Relaxed structures: CdZnSSe

One point defect at a time was put into CdZnSSe: S vacancy (site 1 of 3); Zn vacancy (site 3 of 3). The perfect cell has 24 atoms. Its lattice was held, and the atoms relaxed.

CdZnSSe (Pmm2), relaxed in r2SCAN+D3(BJ)-ATM (our DFT code):
{"group": "Pmm2", "cell": {"a": 4.033, "b": 4.034, "c": 17.423}, "sites": [["Cd", "1b", 0, 0.5, 0.5064], ["Cd", "1b", 0, 0.5, 0.8402], ["Cd", "1c", 0.5, 0, 0.3156], ["S", "1a", 0, 0, 0.228], ["S", "1a", 0, 0, 0.5941], ["S", "1d", 0.5, 0.5, 0.0865], ["Se", "1a", 0, 0, 0.936], ["Se", "1d", 0.5, 0.5, 0.411], ["Se", "1d", 0.5, 0.5, 0.7444], ["Zn", "1b", 0, 0.5, 0.1575], ["Zn", "1c", 0.5, 0, 0.0153], ["Zn", "1c", 0.5, 0, 0.6651]]}

CdZnSSe (Pmm2), relaxed in PBEsol+D3(BJ) (SIESTA):
{"group": "Pmm2", "cell": {"a": 4.011, "b": 4.011, "c": 17.247}, "sites": [["Cd", "1b", 0, 0.5, 0.5061], ["Cd", "1b", 0, 0.5, 0.84], ["Cd", "1c", 0.5, 0, 0.3157], ["S", "1a", 0, 0, 0.2291], ["S", "1a", 0, 0, 0.5929], ["S", "1d", 0.5, 0.5, 0.0872], ["Se", "1a", 0, 0, 0.9354], ["Se", "1d", 0.5, 0.5, 0.4109], ["Se", "1d", 0.5, 0.5, 0.7445], ["Zn", "1b", 0, 0.5, 0.1584], ["Zn", "1c", 0.5, 0, 0.016], ["Zn", "1c", 0.5, 0, 0.6638]]}

A neutral S vacancy (site 1 of 3) in CdZnSSe (Pmm2), 24-atom cell, relaxed in r2SCAN (our DFT code):
23
Lattice="-4.0504 4.0508 0 -4.0504 -4.0508 0 4.0504 0 17.4827" pbc="T T T"
Zn -4.075 -0.13 0.376
Zn -4.033 3.921 0.376
S -3.995 -2.157 1.704
S -4.113 1.894 1.704
Zn -2.029 1.409 2.551
Zn -2.029 -2.26 3.324
S -2.029 -0.074 4.233
Cd -4.556 0.268 5.289
Cd 0.499 0.268 5.289
Se -4.096 -1.779 7
Se -4.012 2.271 7
Cd -2.029 -1.857 8.652
Cd -2.029 2.057 8.719
S -2.029 0.079 10.335
S 2.022 0.11 10.254
Zn -4.082 0.067 11.557
Zn 0.024 0.067 11.557
Se 0.004 -1.977 13.011
Se -0.011 2.074 13.011
Cd -2.029 -2.097 14.693
Cd -2.029 1.965 14.718
Se -2.029 -0.089 16.439
Se 2.022 -0.066 16.46

A neutral S vacancy (site 1 of 3) in CdZnSSe (Pmm2), 24-atom cell, relaxed in PBEsol (our DFT code):
23
Lattice="-4.0238 4.0243 0 -4.0238 -4.0243 0 4.0238 0 17.3276" pbc="T T T"
Zn -4.045 -0.127 0.382
Zn -4.01 3.897 0.382
S -3.961 -2.142 1.699
S -4.094 1.883 1.699
Zn -2.015 1.4 2.542
Zn -2.015 -2.249 3.299
S -2.015 -0.08 4.219
Cd -4.531 0.264 5.238
Cd 0.5 0.264 5.238
Se -4.071 -1.77 6.929
Se -3.983 2.254 6.929
Cd -2.015 -1.841 8.565
Cd -2.015 2.041 8.639
S 2.009 0.112 10.146
S -2.015 0.077 10.235
Zn -4.057 0.064 11.447
Zn 0.027 0.064 11.447
Se 0.006 -1.965 12.894
Se -0.013 2.059 12.894
Cd -2.015 -2.076 14.562
Cd -2.015 1.955 14.592
Se -2.015 -0.086 16.294
Se 2.009 -0.059 16.31

A neutral S vacancy (site 1 of 3) in CdZnSSe (Pmm2), 24-atom cell, relaxed in r2SCAN+D3(BJ)-ATM (our DFT code):
23
Lattice="-4.0334 4.034 0 -4.0334 -4.034 0 4.0334 0 17.4229" pbc="T T T"
Zn -4.056 -0.12 0.383
Zn -4.018 3.914 0.383
S -3.975 -2.138 1.708
S -4.099 1.896 1.708
Zn -2.02 1.418 2.559
Zn -2.02 -2.255 3.311
S -2.02 -0.074 4.226
Cd -4.544 0.255 5.257
Cd 0.504 0.255 5.257
Se -4.08 -1.782 6.966
Se -3.993 2.252 6.966
Cd -2.02 -1.852 8.613
Cd -2.02 2.041 8.685
S 2.013 0.108 10.212
S -2.02 0.073 10.298
Zn -4.066 0.065 11.514
Zn 0.026 0.065 11.514
Se 0.005 -1.968 12.966
Se -0.012 2.066 12.966
Cd -2.02 -2.085 14.644
Cd -2.02 1.958 14.672
Se -2.02 -0.085 16.39
Se 2.013 -0.06 16.408

A neutral S vacancy (site 1 of 3) in CdZnSSe (Pmm2), 24-atom cell, relaxed in PBEsol+D3(BJ) (SIESTA):
23
Lattice="-4.011 4.011 0 -4.011 -4.011 0 4.011 0 17.2465" pbc="T T T"
Zn -4.031 -0.089 0.424
Zn -3.997 3.922 0.424
S -3.934 -2.097 1.74
S -4.094 1.914 1.74
Zn -2.009 1.455 2.621
Zn -2.009 -2.258 3.304
S -2.009 -0.088 4.261
Cd -4.541 0.211 5.164
Cd 0.523 0.211 5.164
Se -4.062 -1.807 6.847
Se -3.966 2.204 6.847
Cd -2.009 -1.819 8.48
Cd -2.009 1.991 8.566
S 2.002 0.105 10.032
S -2.009 0.06 10.175
Zn -4.065 0.072 11.366
Zn 0.047 0.072 11.366
Se 0.014 -1.948 12.833
Se -0.02 2.063 12.833
Cd -2.009 -2.067 14.49
Cd -2.009 1.947 14.545
Se -2.009 -0.085 16.236
Se 2.002 -0.041 16.249

A neutral Zn vacancy (site 3 of 3) in CdZnSSe (Pmm2), 24-atom cell, relaxed in r2SCAN (our DFT code):
23
Lattice="-4.0504 4.0508 0 -4.0504 -4.0508 0 4.0504 0 17.4827" pbc="T T T"
Zn -4.05 0 0.237
Zn 0 0 0.237
S -4.05 -2.026 1.499
S -4.05 2.026 1.499
Zn -2.025 -2.025 2.76
Zn -2.025 2.025 2.76
S -6.073 0 4.007
S -2.028 0 4.007
Cd -4.05 0 5.568
Cd 0 0 5.559
Se -4.05 -2.03 7.24
Se -4.05 2.03 7.24
Cd -2.025 -2.025 8.975
Cd -2.025 2.025 8.975
S -2.042 0 10.441
S 2.042 0 10.441
Zn -4.05 0 11.55
Se 0 -2.001 12.937
Se 0 2.001 12.937
Cd -2.025 -2.025 14.592
Cd -2.025 2.025 14.592
Se -2.026 0 16.316
Se 2.026 0 16.316

A neutral Zn vacancy (site 3 of 3) in CdZnSSe (Pmm2), 24-atom cell, relaxed in PBEsol (our DFT code):
23
Lattice="-4.0238 4.0243 0 -4.0238 -4.0243 0 4.0238 0 17.3276" pbc="T T T"
Zn -4.024 0 0.216
Zn 0 0 0.225
S -4.024 -2.011 1.482
S -4.024 2.011 1.482
Zn -2.012 -2.012 2.741
Zn -2.012 2.012 2.741
S -6.035 0 3.988
S -2.012 0 3.988
Cd -4.024 0 5.53
Cd 0 0 5.528
Se -4.024 -2.013 7.2
Se -4.024 2.013 7.2
Cd -2.012 -2.012 8.918
Cd -2.012 2.012 8.918
S -2.006 0 10.38
S 2.006 0 10.38
Zn -4.024 0 11.468
Se 0 -1.928 12.777
Se 0 1.928 12.777
Cd -2.012 -2.012 14.431
Cd -2.012 2.012 14.431
Se -2.016 0 16.142
Se 2.016 0 16.142

A neutral Zn vacancy (site 3 of 3) in CdZnSSe (Pmm2), 24-atom cell, relaxed in r2SCAN+D3(BJ)-ATM (our DFT code):
23
Lattice="-4.0334 4.034 0 -4.0334 -4.034 0 4.0334 0 17.4229" pbc="T T T"
Zn -4.033 0 0.226
Zn 0 0 0.232
S -4.033 -2.017 1.49
S -4.033 2.017 1.49
Zn -2.017 -2.017 2.749
Zn -2.017 2.017 2.749
S -6.049 0 3.996
S -2.018 0 3.996
Cd 0 0 5.548
Cd -4.033 0 5.553
Se -4.033 -2.019 7.228
Se -4.033 2.019 7.228
Cd -2.017 -2.017 8.96
Cd -2.017 2.017 8.96
S -2.017 0 10.431
S 2.017 0 10.431
Zn -4.033 0 11.524
Se 0 -1.958 12.866
Se 0 1.958 12.866
Cd -2.017 -2.017 14.526
Cd -2.017 2.017 14.526
Se -2.02 0 16.248
Se 2.02 0 16.248

A neutral Zn vacancy (site 3 of 3) in CdZnSSe (Pmm2), 24-atom cell, relaxed in PBEsol+D3(BJ) (SIESTA):
23
Lattice="-4.011 4.011 0 -4.011 -4.011 0 4.011 0 17.2465" pbc="T T T"
Zn -4.011 0 0.176
Zn 0 0 0.213
S -4.011 -1.998 1.464
S -4.011 1.998 1.464
Zn -2.006 -2.006 2.733
Zn -2.006 2.006 2.733
S -6.024 0 3.994
S -1.998 0 3.994
Cd -4.011 0 5.519
Cd 0 0 5.546
Se -4.011 -1.994 7.216
Se -4.011 1.994 7.216
Cd -2.005 -2.006 8.937
Cd -2.005 2.006 8.937
S -1.92 0 10.424
S 1.92 0 10.424
Zn -4.011 0 11.432
Se 0 -1.804 12.61
Se 0 1.804 12.61
Cd -2.005 -2.006 14.293
Cd -2.005 2.006 14.293
Se -2.021 0 16.009
Se 2.021 0 16.009
